Relaxed structures: TaO2

The crystal structure of TaO2 at 6 GPa was changed from rutile to fluorite or anatase. The composition was held, and the atoms and the lattice relaxed at 6 GPa within each structure's symmetry.

TaO2 (Fm-3m), at 6 GPa, relaxed in PBEsol (Quantum ESPRESSO):
{"group": "Fm-3m", "cell": {"a": 4.922}, "sites": [["O", "8c", 0.25, 0.25, 0.25], ["Ta", "4a", 0, 0, 0]]}

TaO2 (I41/amd), at 6 GPa, relaxed in PBEsol (Quantum ESPRESSO):
{"group": "I4_1/amd", "origin": 2, "cell": {"a": 3.984, "c": 8.542}, "sites": [["O", "8e", 0, 0.25, 0.1241], ["Ta", "4a", 0, 0.25, 0.875]]}
